Relaxed structures: BNbO4

In BNbO4, every Nb atom was replaced by P, As, Sb or Ta. Each began in the structure of BNbO4, and the atoms and the lattice relaxed within its symmetry.

BNbO4 (F-43m), relaxed in LDA (our DFT code):
{"group": "F-43m", "cell": {"a": 7.546}, "sites": [["B", "4d", 0.25, 0.25, 0.75], ["Nb", "4a", 0, 0, 0], ["O", "16e", 0.1393, 0.1393, 0.8607]]}

BNbO4 (F-43m), relaxed in MS0 (VASP):
{"group": "F-43m", "cell": {"a": 7.577}, "sites": [["B", "4d", 0.25, 0.25, 0.75], ["Nb", "4a", 0, 0, 0], ["O", "16e", 0.139, 0.139, 0.861]]}

BNbO4 (F-43m), relaxed in WC (SIESTA):
{"group": "F-43m", "cell": {"a": 7.631}, "sites": [["B", "4d", 0.25, 0.25, 0.75], ["Nb", "4a", 0, 0, 0], ["O", "16e", 0.1389, 0.1389, 0.8611]]}

BPO4 (F-43m), unstable to distortion according to a learned potential, relaxed in r2SCAN (our DFT code):
{"group": "F-43m", "cell": {"a": 6.827}, "sites": [["B", "4d", 0.25, 0.25, 0.75], ["O", "16e", 0.1276, 0.1276, 0.8724], ["P", "4a", 0, 0, 0]]}

BPO4 (F-43m), unstable to distortion according to a learned potential, relaxed in PBEsol (VASP):
{"group": "F-43m", "cell": {"a": 6.843}, "sites": [["B", "4c", 0.25, 0.25, 0.25], ["O", "16e", 0.1277, 0.1277, 0.1277], ["P", "4a", 0, 0, 0]]}

BPO4 (F-43m), unstable to distortion according to a learned potential, relaxed in MS0 (VASP):
{"group": "F-43m", "cell": {"a": 6.807}, "sites": [["B", "4d", 0.25, 0.25, 0.75], ["O", "16e", 0.1275, 0.1275, 0.8725], ["P", "4a", 0, 0, 0]]}

BPO4 (F-43m), unstable to distortion according to a learned potential, relaxed in WC (SIESTA):
{"group": "F-43m", "cell": {"a": 6.887}, "sites": [["B", "4d", 0.25, 0.25, 0.75], ["O", "16e", 0.1279, 0.1279, 0.8721], ["P", "4a", 0, 0, 0]]}

BAsO4 (F-43m), unstable to distortion according to a learned potential, relaxed in r2SCAN (our DFT code):
{"group": "F-43m", "cell": {"a": 7.15}, "sites": [["As", "4a", 0, 0, 0], ["B", "4d", 0.25, 0.25, 0.75], ["O", "16e", 0.1328, 0.1328, 0.8672]]}

BAsO4 (F-43m), unstable to distortion according to a learned potential, relaxed in PBEsol (VASP):
{"group": "F-43m", "cell": {"a": 7.201}, "sites": [["As", "4a", 0, 0, 0], ["B", "4c", 0.25, 0.25, 0.25], ["O", "16e", 0.1334, 0.1334, 0.1334]]}

BAsO4 (F-43m), unstable to distortion according to a learned potential, relaxed in MS0 (VASP):
{"group": "F-43m", "cell": {"a": 7.177}, "sites": [["As", "4a", 0, 0, 0], ["B", "4d", 0.25, 0.25, 0.75], ["O", "16e", 0.1333, 0.1333, 0.8667]]}

BAsO4 (F-43m), unstable to distortion according to a learned potential, relaxed in WC (SIESTA):
{"group": "F-43m", "cell": {"a": 7.254}, "sites": [["As", "4a", 0, 0, 0], ["B", "4c", 0.25, 0.25, 0.25], ["O", "16e", 0.1334, 0.1334, 0.1334]]}

BSbO4 (F-43m), unstable to distortion according to a learned potential, relaxed in PBEsol (VASP) (doubtful: two programs disagree under PBEsol):
{"group": "F-43m", "cell": {"a": 7.623}, "sites": [["B", "4c", 0.25, 0.25, 0.25], ["O", "16e", 0.1396, 0.1396, 0.1396], ["Sb", "4a", 0, 0, 0]]}

BSbO4 (F-43m), unstable to distortion according to a learned potential, relaxed in MS0 (VASP):
{"group": "F-43m", "cell": {"a": 7.598}, "sites": [["B", "4c", 0.25, 0.25, 0.25], ["O", "16e", 0.1395, 0.1395, 0.1395], ["Sb", "4a", 0, 0, 0]]}

BSbO4 (F-43m), unstable to distortion according to a learned potential, relaxed in WC (SIESTA):
{"group": "F-43m", "cell": {"a": 7.698}, "sites": [["B", "4d", 0.25, 0.25, 0.75], ["O", "16e", 0.1399, 0.1399, 0.8601], ["Sb", "4a", 0, 0, 0]]}

BTaO4 (F-43m), relaxed in r2SCAN (our DFT code):
{"group": "F-43m", "cell": {"a": 7.596}, "sites": [["B", "4c", 0.25, 0.25, 0.25], ["O", "16e", 0.1392, 0.1392, 0.1392], ["Ta", "4a", 0, 0, 0]]}

BTaO4 (F-43m), relaxed in LDA (our DFT code):
{"group": "F-43m", "cell": {"a": 7.549}, "sites": [["B", "4d", 0.25, 0.25, 0.75], ["O", "16e", 0.1394, 0.1394, 0.8606], ["Ta", "4a", 0, 0, 0]]}

BTaO4 (F-43m), relaxed in MS0 (VASP):
{"group": "F-43m", "cell": {"a": 7.589}, "sites": [["B", "4d", 0.25, 0.25, 0.75], ["O", "16e", 0.1392, 0.1392, 0.8608], ["Ta", "4a", 0, 0, 0]]}

BTaO4 (F-43m), relaxed in WC (SIESTA):
{"group": "F-43m", "cell": {"a": 7.62}, "sites": [["B", "4c", 0.25, 0.25, 0.25], ["O", "16e", 0.1388, 0.1388, 0.1388], ["Ta", "4a", 0, 0, 0]]}

BAsO4 (F-43m), held on the lattice of BNbO4, relaxed in r2SCAN (our DFT code):
{"group": "F-43m", "cell": {"a": 7.597}, "sites": [["As", "4a", 0, 0, 0], ["B", "4d", 0.25, 0.25, 0.75], ["O", "16e", 0.1315, 0.1315, 0.8685]]}

BAsO4 (F-43m), held on the lattice of BNbO4, relaxed in PBEsol (VASP):
{"group": "F-43m", "cell": {"a": 7.597}, "sites": [["As", "4a", 0, 0, 0], ["B", "4d", 0.25, 0.25, 0.75], ["O", "16e", 0.1325, 0.1325, 0.8675]]}

BAsO4 (F-43m), held on the lattice of BNbO4, relaxed in MS0 (VASP):
{"group": "F-43m", "cell": {"a": 7.577}, "sites": [["As", "4a", 0, 0, 0], ["B", "4c", 0.25, 0.25, 0.25], ["O", "16e", 0.1324, 0.1324, 0.1324]]}

BAsO4 (F-43m), held on the lattice of BNbO4, relaxed in WC (SIESTA):
{"group": "F-43m", "cell": {"a": 7.631}, "sites": [["As", "4a", 0, 0, 0], ["B", "4c", 0.25, 0.25, 0.25], ["O", "16e", 0.1331, 0.1331, 0.1331]]}
